Computed properties of MnVS4 (Cmmm)

The starting structure is that of MnO2 (P4_2/mnm), with half of the Mn replaced by V and O replaced by S in one ordered arrangement.

Method
LDA: plane-wave DFT (VASP), gave the structure
MACE-MPA-0: machine-learned potential, relaxed for itself
revPBE: plane-wave DFT (GPAW), at the LDA geometry

Computing times, on virtual CPUs of a shared server
Method | k-points | One run
LDA (VASP) | 6×6×11 | not given
revPBE (GPAW) | 6×6×11 | 5.9 min on 4 CPUs
r2SCAN (VASP) | 6×6×11 | not given
MACE-MPA-0 | n/a | under 1 s on 1 CPU
One run is the wall time to compute the 6-atom cell from scratch, at fixed geometry with those k-points, plus any analysis of its bands, orbitals and charges, which differs between methods.

A machine-learned potential finds that this structure, once disturbed, distorts and gains at least 58 meV per atom. The density of states is a broadened average over interpolated bands, and can be 20% or more from the value at the Fermi level itself. The formation energy's elemental references include antiferromagnetic fcc Mn and the S8 molecule. Bulk MnVS4 was computed with parallel spins. At its relaxed geometry under LDA, the lower of two antiparallel starts ends within 15 meV per magnetic atom, so the true order is left open.

Properties
Formation energy (eV/atom): LDA gives −0.755, MACE-MPA-0 gives −0.577
Spin moment per atom (μB): LDA gives 0.22, revPBE gives 0.31
Volume per atom (Å³): LDA gives 15.58, MACE-MPA-0 gives 17.17
Bulk modulus (GPa): MACE-MPA-0 gives 76
Density of states at E_F (states/eV per atom): LDA gives 0.81, revPBE gives 0.68

It has no band gap in LDA, and the states at the Fermi level are mainly Mn d, S p and V d.

Stability
At 0 K, MACE-MPA-0 finds it unstable, with imaginary vibration in a supercell of 12 atoms (down to 74i cm⁻¹).

Structure
data_MnVS4
_symmetry_space_group_name_H-M 'Cmmm'
_symmetry_Int_Tables_number 65
_cell_length_a 7.662
_cell_length_b 7.688
_cell_length_c 3.173
_cell_angle_alpha 90
_cell_angle_beta 90
_cell_angle_gamma 90
loop_
_atom_site_label
_atom_site_fract_x
_atom_site_fract_y
_atom_site_fract_z
S1 0 0.2897 0
S2 0.2001 0 0.5
V1 0 0.5 0.5
Mn1 0 0 0